Relaxed structures: Ca2LaRuO6

In Ca2LaRuO6, one O atom in 24 (site 4 of 6) was replaced by N, S or Cl. All runs used one cell of 40 atoms, in which the atoms and the lattice relaxed.

Ca2LaRuO6 (Pc), spin-polarized, not the ground state, relaxed in r2SCAN:
{"group": "Pc", "cell": {"a": 5.604, "b": 5.853, "c": 9.805, "beta": 124.66}, "sites": [["Ca", "2a", 0.2641, 0.2468, 0.7486], ["Ca", "2a", 0.9988, 0.1905, 0.0009], ["La", "2a", 0.5249, 0.3048, 0.4951], ["O", "2a", 0.0971, 0.2019, 0.4763], ["O", "2a", 0.4221, 0.2931, 0.0193], ["O", "2a", 0.532, 0.0675, 0.2981], ["O", "2a", 0.654, 0.4704, 0.8111], ["O", "2a", 0.876, 0.0265, 0.6829], ["O", "2a", 0.9957, 0.4298, 0.1958], ["Ru", "2a", 0.7623, 0.2497, 0.2465]]}

Ca2LaRuO6 (Pc), spin-polarized, not the ground state, relaxed in PBEsol:
{"group": "Pc", "cell": {"a": 5.562, "b": 5.829, "c": 9.736, "beta": 124.61}, "sites": [["Ca", "2a", 0.2642, 0.2458, 0.7487], ["Ca", "2a", 0.9987, 0.1901, 0.0015], ["La", "2a", 0.5262, 0.3075, 0.4949], ["O", "2a", 0.0994, 0.2009, 0.4766], ["O", "2a", 0.4202, 0.2947, 0.0189], ["O", "2a", 0.5307, 0.0684, 0.2985], ["O", "2a", 0.6548, 0.4695, 0.8124], ["O", "2a", 0.8739, 0.0265, 0.6811], ["O", "2a", 0.9964, 0.4311, 0.1954], ["Ru", "2a", 0.7625, 0.25, 0.2466]]}

N substituting for O (site 4 of 6) in Ca2LaRuO6 (Pc), 1 in 24, spin-polarized, not the ground state, relaxed in r2SCAN:
40
Lattice="5.6263 5.8651 -0.0219 -5.6018 5.8418 0.0144 -5.6107 -0.0167 8.0887" pbc="T T T"
Ca 0.028 6.946 0.04
La -2.965 4.047 0.088
O -0.729 4.728 0.172
O -0.59 10.506 0.163
N 0.774 2.817 1.481
O 1.509 5.467 1.572
O 0.887 8.602 1.559
O -4.103 5.446 1.675
Ru 0.014 4.224 1.967
Ca -2.807 7.245 2.016
Ca 2.733 7.306 2.041
Ru -0.058 10.25 2.063
O -1.69 9.219 2.424
O -1.715 3.34 2.485
O -6.665 6.018 2.564
O -1.044 6.014 2.571
O -5.081 4.132 3.904
O 0.566 4.124 3.882
Ca -2.766 4.739 4.013
La -0.162 7.594 4.036
Ca -2.777 10.585 4.035
O -3.461 7.07 4.21
La -5.796 7.618 4.158
O -3.484 1.181 4.262
O -1.926 3.114 5.605
O -1.922 8.951 5.583
O -6.928 6.239 5.704
O -1.273 6.252 5.713
Ca -0.034 4.394 6.023
Ru -2.901 1.47 6.12
Ca -5.702 4.384 6.094
Ru -2.888 7.312 6.073
O -3.87 5.676 6.531
O -4.487 8.33 6.498
O -4.484 2.517 6.556
O -9.49 5.689 6.648
Ca -5.647 1.009 7.947
O -2.271 7.517 7.93
O -7.856 7.596 7.952
La -2.855 4.154 8.06

N substituting for O (site 4 of 6) in Ca2LaRuO6 (Pc), 1 in 24, spin-polarized, not the ground state, relaxed in PBEsol:
40
Lattice="5.5815 5.8448 -0.0219 -5.5515 5.8162 0.0136 -5.5628 -0.0199 8.0367" pbc="T T T"
Ca 0.041 6.919 0.017
La -2.945 4.013 0.086
O -0.728 4.718 0.165
O -0.588 10.469 0.159
N 0.774 2.799 1.466
O 0.879 8.558 1.538
O 1.504 5.443 1.555
O -4.055 5.409 1.668
Ru 0.009 4.22 1.957
Ca -2.783 7.204 1.997
Ca 2.711 7.273 2.029
Ru -0.056 10.205 2.046
O -1.682 9.172 2.41
O -1.704 3.316 2.477
O -6.604 5.989 2.559
O -1.03 5.968 2.566
O -5.031 4.096 3.884
O 0.572 4.103 3.861
Ca -2.746 4.716 3.986
La -0.169 7.588 4.017
Ca -2.743 10.546 4.005
La -5.746 7.609 4.125
O -3.469 1.173 4.233
O -3.431 7.035 4.176
O -1.896 8.922 5.536
O -1.909 3.111 5.567
O -6.854 6.221 5.66
O -1.24 6.24 5.675
Ca -0.031 4.387 5.984
Ru -2.857 7.283 6.032
Ru -2.874 1.465 6.08
Ca -5.651 4.372 6.055
O -4.453 8.303 6.45
O -4.451 2.511 6.522
O -3.826 5.649 6.497
O -9.398 5.659 6.619
Ca -5.596 1.005 7.899
O -2.244 7.497 7.884
O -7.774 7.567 7.905
La -2.84 4.112 8.013

S substituting for O (site 4 of 6) in Ca2LaRuO6 (Pc), 1 in 24, spin-polarized, not the ground state, relaxed in r2SCAN:
40
Lattice="5.5854 5.909 0.0125 -5.6704 5.9897 0.0532 -5.6276 0.0853 8.1285" pbc="T T T"
La 2.757 4.197 0.022
La -3.108 4.123 0.128
O -0.619 10.634 0.23
O -0.923 4.994 0.317
S 0.721 2.665 1.404
O 1.414 5.583 1.606
O 0.818 8.733 1.674
O -4.089 5.496 1.81
Ca -2.784 7.337 2.039
Ru -0.216 4.621 2.134
Ca 2.712 7.41 2.087
Ru -0.146 10.424 2.162
O -1.811 3.544 2.525
O -1.752 9.363 2.495
O -6.784 6.09 2.633
O -1.093 6.191 2.839
O 0.546 4.204 3.894
O -5.187 4.311 4.015
Ca -2.907 4.876 4.122
Ca -2.84 10.772 4.085
La -5.829 7.795 4.181
La -0.139 7.867 4.2
O -3.451 1.202 4.26
O -3.524 7.208 4.291
O -1.926 3.189 5.575
O -1.979 9.118 5.667
O -1.355 6.387 5.808
O -6.963 6.451 5.789
Ca -0.081 4.48 6.022
Ru -2.879 1.546 6.12
Ru -2.966 7.486 6.14
Ca -5.794 4.555 6.269
O -4.513 2.599 6.404
O -4.566 8.555 6.514
O -3.95 5.842 6.644
O -9.552 5.905 6.709
Ca -5.75 1.047 7.761
O -2.4 7.723 8.002
O -7.899 7.892 7.98
Ca -5.621 7.213 8.122

S substituting for O (site 4 of 6) in Ca2LaRuO6 (Pc), 1 in 24, spin-polarized, not the ground state, relaxed in PBEsol:
40
Lattice="5.5412 5.8845 0.0137 -5.6218 5.9615 0.0544 -5.5814 0.0851 8.0746" pbc="T T T"
La 2.734 4.163 0.027
La -3.092 4.092 0.132
O -0.609 10.587 0.226
O -0.925 4.975 0.313
S 0.713 2.648 1.396
O 1.418 5.546 1.59
O 0.813 8.688 1.66
O -4.042 5.466 1.804
Ca -2.755 7.297 2.025
Ru -0.211 4.594 2.117
Ca 2.691 7.373 2.074
Ru -0.142 10.375 2.149
O -1.803 3.517 2.512
O -1.749 9.32 2.476
O -6.72 6.068 2.623
O -1.077 6.16 2.839
O 0.554 4.172 3.871
O -5.141 4.286 3.996
Ca -2.882 4.856 4.091
Ca -2.81 10.723 4.05
O -3.432 1.191 4.231
La -5.785 7.777 4.156
La -0.143 7.846 4.178
O -3.503 7.171 4.257
O -1.909 3.183 5.532
O -1.958 9.085 5.615
O -6.89 6.431 5.756
O -1.332 6.367 5.767
Ca -0.078 4.47 5.978
Ru -2.857 1.543 6.08
Ru -2.94 7.457 6.098
Ca -5.747 4.538 6.23
O -4.486 2.595 6.371
O -4.533 8.526 6.472
O -3.912 5.818 6.614
O -9.467 5.878 6.678
Ca -5.704 1.043 7.711
O -7.827 7.865 7.935
O -2.372 7.708 7.953
Ca -5.569 7.177 8.058

Cl substituting for O (site 4 of 6) in Ca2LaRuO6 (Pc), 1 in 24, spin-polarized, not the ground state, relaxed in r2SCAN:
40
Lattice="5.5795 5.8971 0.0057 -5.6629 5.9764 0.0493 -5.6229 0.0771 8.1568" pbc="T T T"
La -3.078 4.116 0.127
O -0.606 10.629 0.216
O -0.939 4.974 0.266
Cl 0.744 2.594 1.391
O 1.462 5.485 1.624
O 0.803 8.708 1.68
O -4.07 5.484 1.823
Ca -2.744 7.305 2.049
Ru -0.212 4.597 2.145
Ca 2.684 7.377 2.083
Ru -0.141 10.406 2.159
O -1.774 3.482 2.519
O -1.77 9.359 2.471
O -6.746 6.113 2.621
O -1.074 6.172 2.848
O 0.582 4.136 3.947
O -5.189 4.3 4.014
Ca -2.888 4.854 4.113
Ca -2.867 10.742 4.056
La -5.845 7.795 4.222
La -0.149 7.839 4.209
O -3.448 1.216 4.288
O -3.526 7.189 4.289
O -1.945 3.21 5.621
O -1.991 9.097 5.667
O -1.357 6.364 5.826
O -6.956 6.477 5.835
Ca -0.056 4.47 6.032
Ru -2.973 7.468 6.147
Ru -2.895 1.557 6.156
Ca -5.806 4.559 6.265
O -4.537 2.605 6.462
O -4.57 8.52 6.545
O -3.952 5.826 6.654
O -9.546 5.911 6.741
Ca -5.768 1.037 7.758
O -2.389 7.693 8.023
O -7.926 7.898 8.022
La -2.832 4.3 8.133
Ca -5.646 7.171 8.141

Cl substituting for O (site 4 of 6) in Ca2LaRuO6 (Pc), 1 in 24, spin-polarized, not the ground state, relaxed in PBEsol:
40
Lattice="5.5464 5.8846 -0.0003 -5.6089 5.9443 0.0515 -5.5855 0.0648 8.083" pbc="T T T"
La -3.106 4.074 0.115
O -0.564 10.576 0.179
O -0.918 4.931 0.311
Cl 0.726 2.597 1.373
O 1.441 5.482 1.577
O 0.818 8.667 1.653
O -4.015 5.453 1.812
Ca -2.723 7.273 2.043
Ru -0.22 4.601 2.134
Ca 2.674 7.35 2.056
Ru -0.125 10.364 2.126
O -1.762 9.32 2.431
O -1.76 3.467 2.53
O -6.691 6.088 2.602
O -1.042 6.135 2.831
O 0.601 4.11 3.844
O -5.162 4.291 4.009
Ca -2.781 10.703 4.028
Ca -2.906 4.835 4.108
O -3.427 1.2 4.241
O -3.501 7.157 4.227
La -5.799 7.719 4.199
La -0.131 7.861 4.185
O -1.923 3.198 5.58
O -1.955 9.075 5.604
O -1.313 6.347 5.741
O -6.873 6.427 5.806
Ca -0.057 4.461 5.933
Ru -2.878 1.539 6.103
Ru -2.932 7.438 6.084
Ca -5.753 4.525 6.239
O -4.517 2.59 6.41
O -4.539 8.496 6.471
O -3.9 5.786 6.59
O -9.465 5.851 6.672
Ca -5.73 1.012 7.686
Ca -5.584 7.143 8.036
O -2.354 7.681 7.954
O -7.855 7.834 7.974
La -2.788 4.242 8.052
